Crystal record: Ni5Pd3Cu4Sn4 (Pmmm)

This crystal was built from Pd2CuSn (Pmmm) by replacing 62.5% of the Pd by Ni in an ordered pattern.

r2SCAN: meta-GGA DFT (our DFT code), gave the structure
HSE06: hybrid DFT (our DFT code), relaxed for itself
PBEsol: plane-wave DFT (our DFT code), relaxed for itself

Computing times, on virtual CPUs of a shared AMD EPYC server
Method | k-points | One run
r2SCAN (our DFT code) | 9×4×4 | 92 s on 2 CPUs
r2SCAN (VASP) | 9×4×4 | not given
PBEsol (our DFT code) | 9×4×4 | 1.7 min on 1 CPU
MS1 (VASP) | 9×4×4 | not given
r2SCAN+rVV10 (our DFT code) | 9×4×4 | 51 s on 2 CPUs
HSE06 (our DFT code) | 9×4×4 | 82 s on 12 CPUs
HSEsol+SOC (our DFT code) | 9×4×4 | 8.3 min on 16 CPUs
One run is the wall time to compute the 16-atom cell from scratch, at fixed geometry with those k-points, plus any analysis of its bands, orbitals and charges, which differs between methods.

The properties listed below are for a state with no moment on Ni. HSE06 tends to make a metal's bands too wide and its moments too large, so a GGA is often nearer to measurement. The density of states is a broadened average over interpolated bands, and can be 20% or more from the value at the Fermi level itself.

data_Ni5Pd3Cu4Sn4
_symmetry_space_group_name_H-M 'Pmmm'
_symmetry_Int_Tables_number 47
_cell_length_a 3.776
_cell_length_b 7.639
_cell_length_c 7.719
_cell_angle_alpha 90
_cell_angle_beta 90
_cell_angle_gamma 90
loop_
_atom_site_label
_atom_site_fract_x
_atom_site_fract_y
_atom_site_fract_z
Cu1 0 0 0
Cu2 0 0.5 0.5
Cu3 0.5 0.5 0.2561
Pd1 0 0 0.5
Pd2 0.5 0.2524 0
Ni1 0.5 0 0.2525
Ni2 0 0.5 0
Ni3 0.5 0.2591 0.5
Sn1 0 0.2475 0.2538

Property | r2SCAN | HSE06 | PBEsol
Formation energy (eV/atom) | −0.129 | −0.225 | −0.199
Volume per atom (Å³) | 13.92 | 14.01 | 13.72
Bulk modulus (GPa) | n/a | n/a | 168
Density of states within 0.4 eV of E_F (states/eV per atom) | 0.52 | 0.39 | 0.54
Shear modulus (GPa) | n/a | n/a | 51
Debye temperature from elasticity (K) | n/a | n/a | 315

It has no band gap in r2SCAN. It has none in HSE06 or HSEsol+SOC either.

At 0 K, PBEsol finds no imaginary vibration at the zone centre. Its r2SCAN energy of mixing from Pd2CuSn and Ni2CuSn in the Pmmm structure is +27 meV/atom.